Relaxed structures: CsFeF4

One point defect at a time was put into CsFeF4: Fe vacancy; Cs vacancy (site 1 of 2). The perfect cell has 24 atoms. Its lattice was held, and the atoms relaxed.

CsFeF4 (P4/nmm), spin-polarized, not the ground state, relaxed in r2SCAN (VASP):
{"group": "P4/nmm", "origin": 2, "cell": {"a": 7.815, "c": 6.49}, "sites": [["Cs", "2a", 0.25, 0.75, 0], ["Cs", "2c", 0.25, 0.25, 0.9418], ["F", "8i", 0.0036, 0.75, 0.448], ["F", "8j", 0.032, 0.032, 0.2165], ["Fe", "4e", 0, 0, 0.5]]}

CsFeF4 (P4/nmm), spin-polarized, not the ground state, relaxed in PBEsol (VASP):
{"group": "P4/nmm", "origin": 2, "cell": {"a": 7.818, "c": 6.438}, "sites": [["Cs", "2a", 0.25, 0.75, 0], ["Cs", "2c", 0.25, 0.25, 0.9403], ["F", "8i", 0.0045, 0.75, 0.4407], ["F", "8j", 0.0356, 0.0356, 0.2155], ["Fe", "4e", 0, 0, 0.5]]}

CsFeF4 (P4/nmm), spin-polarized, not the ground state, relaxed in BLYP (SIESTA):
{"group": "P4/nmm", "origin": 2, "cell": {"a": 8.013, "c": 6.494}, "sites": [["Cs", "2a", 0.25, 0.75, 0], ["Cs", "2c", 0.25, 0.25, 0.9485], ["F", "8i", 0.0047, 0.75, 0.4404], ["F", "8j", 0.0347, 0.0347, 0.2141], ["Fe", "4e", 0, 0, 0.5]]}

A neutral Fe vacancy in CsFeF4 (P4/nmm), 24-atom cell, spin-polarized, not the ground state, relaxed in r2SCAN (VASP):
{"group": "C2/m", "cell": {"a": 11.052, "b": 11.052, "c": 6.49, "beta": 90.0}, "sites": [["Cs", "4g", 0, 0.2538, 0], ["Cs", "4i", 0.2465, 0, 0.0727], ["F", "4i", 0.0163, 0, 0.8517], ["F", "4i", 0.0405, 0.5, 0.2197], ["F", "8j", 0.1212, 0.3733, 0.563], ["F", "8j", 0.1384, 0.1412, 0.4583], ["F", "8j", 0.2478, 0.2843, 0.2271], ["Fe", "2d", 0, 0.5, 0.5], ["Fe", "4f", 0.25, 0.25, 0.5]]}

A neutral Fe vacancy in CsFeF4 (P4/nmm), 24-atom cell, spin-polarized, not the ground state, relaxed in PBEsol (VASP):
{"group": "C2/m", "cell": {"a": 11.056, "b": 11.056, "c": 6.438, "beta": 90.0}, "sites": [["Cs", "4g", 0, 0.2539, 0], ["Cs", "4i", 0.2446, 0, 0.0736], ["F", "4i", 0.0166, 0, 0.8518], ["F", "4i", 0.0451, 0.5, 0.2197], ["F", "8j", 0.12, 0.3732, 0.5715], ["F", "8j", 0.1387, 0.1414, 0.4567], ["F", "8j", 0.2466, 0.2865, 0.2258], ["Fe", "2d", 0, 0.5, 0.5], ["Fe", "4f", 0.25, 0.25, 0.5]]}

A neutral Cs vacancy (site 1 of 2) in CsFeF4 (P4/nmm), 24-atom cell, spin-polarized, not the ground state, relaxed in r2SCAN (VASP):
{"group": "P-4m2", "cell": {"a": 7.815, "c": 6.49}, "sites": [["Cs", "1b", 0.5, 0.5, 0], ["Cs", "2g", 0, 0.5, 0.0475], ["F", "4j", 0, 0.2521, 0.4631], ["F", "4k", 0.2521, 0.5, 0.4586], ["F", "8l", 0.2309, 0.2813, 0.7781], ["Fe", "4i", 0.2491, 0.2491, 0.5]]}

A neutral Cs vacancy (site 1 of 2) in CsFeF4 (P4/nmm), 24-atom cell, spin-polarized, not the ground state, relaxed in PBEsol (VASP):
{"group": "P-4m2", "cell": {"a": 7.818, "c": 6.438}, "sites": [["Cs", "1b", 0.5, 0.5, 0], ["Cs", "2g", 0, 0.5, 0.0492], ["F", "4j", 0, 0.2511, 0.4579], ["F", "4k", 0.252, 0.5, 0.4523], ["F", "8l", 0.2283, 0.2851, 0.7787], ["Fe", "4i", 0.2491, 0.2491, 0.5]]}

A neutral Cs vacancy (site 1 of 2) in CsFeF4 (P4/nmm), 24-atom cell, spin-polarized, not the ground state, relaxed in BLYP (SIESTA):
{"group": "P-4m2", "cell": {"a": 8.013, "c": 6.494}, "sites": [["Cs", "1b", 0.5, 0.5, 0], ["Cs", "2g", 0, 0.5, 0.033], ["F", "4j", 0, 0.2529, 0.4657], ["F", "4k", 0.2503, 0.5, 0.4611], ["F", "8l", 0.2347, 0.2777, 0.7827], ["Fe", "4i", 0.2488, 0.2488, 0.5]]}
